Crystal record: Li2SiWO6 (R-3)

Li2SiWO6 was built from Li2SiTeO6 (R3) by replacing Te by W, then rearranging the Si and W atoms into a pattern of space group R-3.

r2SCAN: meta-GGA DFT (our DFT code), gave the structure
HSE06: hybrid DFT (VASP), at the r2SCAN geometry
PBEsol: plane-wave DFT (our DFT code), relaxed for itself

Computing times, on virtual CPUs of a shared AMD EPYC server
Method | k-points | One run
r2SCAN (our DFT code) | 5×5×5 | 55 s on 1 CPU
r2SCAN (VASP) | 5×5×5 | not given
PBEsol (our DFT code) | 5×5×5 | 34 s on 1 CPU
revTPSS (VASP) | 5×5×5 | not given
TASK (VASP) | 5×5×5 | not given
PBEsol0 (VASP) | 3×3×3 | not given
HSE06 (VASP) | 3×3×3 | not given
One run is the wall time to compute the 20-atom cell from scratch, at fixed geometry with those k-points, plus any analysis of its bands, orbitals and charges, which differs between methods.

Spin-orbit coupling is left out of the properties listed below, though the crystal holds W.

data_Li2SiWO6
_symmetry_space_group_name_H-M 'R-3'
_symmetry_Int_Tables_number 148
_cell_length_a 4.898
_cell_length_b 4.898
_cell_length_c 28.186
_cell_angle_alpha 90
_cell_angle_beta 90
_cell_angle_gamma 120
loop_
_atom_site_label
_atom_site_fract_x
_atom_site_fract_y
_atom_site_fract_z
Li1 0 0 0.1783
Li2 0 0 0.3157
O1 0.284 0.3248 0.0479
O2 0.0244 0.3058 0.1208
Si1 0 0 0.0789
W1 0 0 0.4226

Property | Method and value
Band gap (eV) | r2SCAN gives 3.24, HSE06 gives 4.29, PBEsol gives 2.79
Formation energy (eV/atom) | r2SCAN gives −2.475, PBEsol gives −2.369
Volume per atom (Å³) | r2SCAN gives 9.76, PBEsol gives 9.79
Mean static permittivity | PBEsol gives 20.7
Harmonic-mean electron mass (m_e) | r2SCAN gives 1.286, PBEsol gives 1.162

In r2SCAN the gap is indirect; the valence edge is mainly O p; the conduction edge is mainly W d. The machine-learned potential MACE-MPA-0 disagrees on the volume per atom, giving 10.84 Å³.

At 0 K, PBEsol finds almost no stiffness against one strain. In r2SCAN another ordering, of space group R3, lies 5 meV/atom lower.